Ni8AuAgSn2 (P3m1)

This crystal was modelled from Ni8AuCuSn2 (P3m1; itself made from Ni3Sn by substitution) by replacing Cu by Ag.

How was it computed?
PBEsol: plane-wave DFT (our DFT code), gave the structure
HSE06: hybrid DFT (our DFT code), relaxed for itself
MACE-MPA-0: machine-learned potential, relaxed for itself
r2SCAN: meta-GGA DFT (VASP), at the PBEsol geometry

Computing times, on virtual CPUs of a shared AMD EPYC server
Method | k-points | One run
PBEsol (our DFT code) | 9×9×3 | 58 s on 1 CPU
r2SCAN (VASP) | 9×9×3 | not given
TM (VASP) | 9×9×3 | not given
HSE06 (our DFT code) | 9×9×3 | 89 s on 8 CPUs
MACE-MPA-0 | n/a | under 1 s on 1 CPU
One run is the wall time to compute the 12-atom cell from scratch, at fixed geometry with those k-points, plus any analysis of its bands, orbitals and charges, which differs between methods.

A machine-learned potential finds that this structure, once disturbed, distorts and gains at least 45 meV per atom. The properties listed below are for a state with no moment on Ni. HSE06 tends to make a metal's bands too wide and its moments too large, so a GGA is often nearer to measurement. The density of states is a broadened average over interpolated bands, and can be 20% or more from the value at the Fermi level itself.

Where are the atoms?
Trigonal, P3m1 (No. 156), with a = 4.164 Å, c = 10.336 Å
Ni 1b (1/3, 2/3, 0.8309), 1c (2/3, 1/3, 0.9091), 1a (0, 0, 0.7391), 1a (0, 0, 0.4979), 1b (1/3, 2/3, 0.5880), 1c (2/3, 1/3, 0.4234), 1c (2/3, 1/3, 0.1804), 1a (0, 0, 0.2493)
Ag 1b (1/3, 2/3, 0.0874)
Sn 1c (2/3, 1/3, 0.6669), 1b (1/3, 2/3, 0.3449)
Au 1a (0, 0, 0.9828)

What does the calculation predict?
Property | PBEsol | HSE06 | MACE-MPA-0 | r2SCAN
Formation energy (eV/atom) | −0.017 | 0.044 | 0.013 | n/a
Volume per atom (Å³) | 12.93 | 13.12 | 13.54 | n/a
Density of states within 0.4 eV of E_F (states/eV per atom) | 1.09 | 0.51 | n/a | 0.96

It has no band gap in PBEsol, and the states at the Fermi level are mainly Ni d. It has none in HSE06 either.

What is known of its stability?
At 0 K, MACE-MPA-0 finds almost no stiffness against one strain.